Relaxed structures: SnSi2Ge3

In SnSi2Ge3, one Sn atom in 5 was replaced by In, Sb or Bi. All runs used one cell of 30 atoms, in which the atoms and the lattice relaxed.

In substituting for Sn in SnSi2Ge3 (I-4m2), 1 in 5, relaxed in PBE (GPAW):
{"group": "I-4", "cell": {"a": 9.098, "c": 17.7}, "sites": [["Ge", "2c", 0, 0.5, 0.25], ["Ge", "4f", 0, 0.5, 0.5941], ["Ge", "8g", 0.098, 0.1965, 0.0953], ["Ge", "8g", 0.0991, 0.2002, 0.7503], ["Ge", "8g", 0.1005, 0.2004, 0.406], ["In", "2a", 0, 0, 0], ["Si", "4e", 0, 0, 0.3286], ["Si", "8g", 0.0994, 0.6996, 0.1718], ["Si", "8g", 0.1016, 0.7, 0.8284], ["Sn", "8g", 0.1026, 0.6986, 0.4991]]}

Sb substituting for Sn in SnSi2Ge3 (I-4m2), 1 in 5, relaxed in PBE (GPAW):
{"group": "I-4", "cell": {"a": 9.198, "c": 17.488}, "sites": [["Ge", "2c", 0, 0.5, 0.25], ["Ge", "4f", 0, 0.5, 0.5943], ["Ge", "8g", 0.0978, 0.2006, 0.4053], ["Ge", "8g", 0.1007, 0.1998, 0.7493], ["Ge", "8g", 0.1018, 0.2032, 0.0953], ["Sb", "2a", 0, 0, 0], ["Si", "4e", 0, 0, 0.3283], ["Si", "8g", 0.0978, 0.6993, 0.828], ["Si", "8g", 0.1015, 0.7001, 0.1719], ["Sn", "8g", 0.1001, 0.7012, 0.5013]]}

Bi substituting for Sn in SnSi2Ge3 (I-4m2), 1 in 5, relaxed in PBE (GPAW):
{"group": "I-4", "cell": {"a": 9.215, "c": 17.551}, "sites": [["Bi", "2a", 0, 0, 0], ["Ge", "2c", 0, 0.5, 0.25], ["Ge", "4f", 0, 0.5, 0.5945], ["Ge", "8g", 0.099, 0.2002, 0.4056], ["Ge", "8g", 0.0994, 0.1992, 0.7497], ["Ge", "8g", 0.104, 0.2084, 0.0975], ["Si", "4e", 0, 0, 0.3286], ["Si", "8g", 0.0993, 0.6984, 0.8275], ["Si", "8g", 0.102, 0.6994, 0.1724], ["Sn", "8g", 0.0986, 0.701, 0.5012]]}
